Relaxed structures: TaWMoN3

In TaWMoN3, one Mo atom in 6 was replaced by Ru or Sb. All runs used one cell of 36 atoms, in which the atoms and the lattice relaxed.

TaWMoN3 (P3), relaxed in r2SCAN:
{"group": "P3", "cell": {"a": 5.151, "c": 2.879}, "sites": [["Mo", "1b", "1/3", "2/3", 0.5003], ["N", "3d", 0.3944, 0.3876, 0], ["Ta", "1a", 0, 0, 0.9998], ["W", "1c", "2/3", "1/3", 0.4999]]}

TaWMoN3 (P3), relaxed in PBEsol:
{"group": "P3", "cell": {"a": 5.124, "c": 2.862}, "sites": [["Mo", "1b", "1/3", "2/3", 0.5001], ["N", "3d", 0.3959, 0.3906, 0], ["Ta", "1a", 0, 0, 0.9999], ["W", "1c", "2/3", "1/3", 0.5001]]}

Ru substituting for Mo in TaWMoN3 (P3), 1 in 6, relaxed in r2SCAN (doubtful: the result may have an error that comes from the set-up or the analysis):
36
Lattice="2.5864 -4.4535 5.7765 5.1626 -0.0064 -5.7769 2.5769 4.4497 5.7779" pbc="T T T"
Ta 5.159 0.033 -2.912
N 4.209 1.789 -0.154
Ta 5.17 0.016 -0.053
N 6.74 -2.693 -0.009
N 4.109 -1.711 0.006
N 2.019 -0.035 -0.016
N 7.178 -0.035 0.007
N 6.706 2.754 0.007
W 2.472 -1.59 1.448
W 7.793 -1.535 1.44
Ru 3.14 0.972 1.433
Mo 7.765 1.454 1.412
W 5.119 2.909 1.432
Mo 5.173 -2.945 1.452
N 7.179 -0.001 2.844
N 6.707 2.758 2.842
N 6.746 -2.666 2.885
N 4.103 -1.719 2.865
N 2.006 -0.051 2.896
Ta 5.167 0.009 2.923
N 4.206 1.782 3.029
Mo 5.085 -2.897 4.339
W 2.574 -1.464 4.343
W 7.751 -1.398 4.31
Mo 2.498 1.521 4.31
Mo 7.649 1.532 4.322
W 5.174 3.037 4.327
N 4.081 -1.729 5.741
N 4.159 1.738 5.716
Ta 2.596 -4.424 5.772
Ta 5.142 -0.024 5.78
N 7.163 -0.011 5.796
N 7.173 -0.024 8.64
N 4.088 -1.721 8.704
Ta 5.156 -0.023 8.666
N 4.15 1.722 8.729

Ru substituting for Mo in TaWMoN3 (P3), 1 in 6, relaxed in PBEsol (doubtful: the result may have an error that comes from the set-up or the analysis):
36
Lattice="2.5722 -4.4279 5.738 5.1398 -0.0043 -5.7393 2.5667 4.427 5.7397" pbc="T T T"
Ta 5.135 0.033 -2.894
N 4.181 1.78 -0.162
Ta 5.151 0.013 -0.053
N 6.697 -2.668 -0.01
N 4.084 -1.708 0.018
N 2.017 -0.02 -0.008
N 7.159 -0.029 0.006
N 6.674 2.73 0.008
Mo 5.149 -2.934 1.441
W 2.467 -1.573 1.439
W 7.764 -1.519 1.428
Ru 3.127 0.994 1.422
Mo 7.725 1.449 1.402
W 5.091 2.874 1.425
N 4.079 -1.717 2.841
N 7.16 0.006 2.824
N 6.674 2.734 2.824
N 6.706 -2.643 2.866
N 2.005 -0.037 2.873
Ta 5.148 0.008 2.904
N 4.178 1.775 3.017
Mo 5.065 -2.884 4.307
W 2.557 -1.454 4.309
W 7.715 -1.385 4.28
Mo 2.491 1.513 4.282
Mo 7.617 1.526 4.297
W 5.15 3.029 4.304
Ta 2.579 -4.399 5.733
N 4.066 -1.731 5.702
Ta 5.119 -0.02 5.741
N 4.129 1.74 5.677
N 7.141 -0.006 5.762
N 4.074 -1.723 8.641
Ta 5.131 -0.017 8.607
N 7.149 -0.017 8.578
N 4.115 1.724 8.666

Sb substituting for Mo in TaWMoN3 (P3), 1 in 6, relaxed in r2SCAN:
{"group": "R3", "cell": {"a": 8.983, "c": 17.464}, "sites": [["Mo", "3a", 0, 0, 0.0833], ["Mo", "3a", 0, 0, 0.2489], ["Mo", "3a", 0, 0, 0.4137], ["Mo", "3a", 0, 0, 0.7523], ["Mo", "3a", 0, 0, 0.9168], ["N", "9b", 0.193, 0.4498, 0.3408], ["N", "9b", 0.195, 0.45, 0.1599], ["N", "9b", 0.1989, 0.4597, 0.5002], ["N", "9b", 0.2003, 0.459, 0.9993], ["N", "9b", 0.202, 0.461, 0.8337], ["N", "9b", 0.202, 0.4614, 0.6665], ["Sb", "3a", 0, 0, 0.5834], ["Ta", "9b", 0, 0.6647, 0.6668], ["Ta", "9b", 0.0013, 0.6648, 0.5], ["W", "9b", 0.0003, 0.3288, 0.0834], ["W", "9b", 0.0008, 0.3375, 0.5834]]}

Sb substituting for Mo in TaWMoN3 (P3), 1 in 6, relaxed in PBEsol:
{"group": "R3", "cell": {"a": 8.936, "c": 17.359}, "sites": [["Mo", "3a", 0, 0, 0.0833], ["Mo", "3a", 0, 0, 0.249], ["Mo", "3a", 0, 0, 0.4134], ["Mo", "3a", 0, 0, 0.7528], ["Mo", "3a", 0, 0, 0.9169], ["N", "9b", 0.194, 0.4512, 0.3409], ["N", "9b", 0.1956, 0.4512, 0.1598], ["N", "9b", 0.1984, 0.461, 0.5003], ["N", "9b", 0.1999, 0.4608, 0.9993], ["N", "9b", 0.2015, 0.4627, 0.6662], ["N", "9b", 0.2016, 0.4627, 0.8338], ["Sb", "3a", 0, 0, 0.5835], ["Ta", "9b", 0.0004, 0.6641, 0.6668], ["Ta", "9b", 0.0015, 0.6643, 0.4999], ["W", "9b", 0.0032, 0.3337, 0.9167], ["W", "9b", 0.0048, 0.3381, 0.75]]}
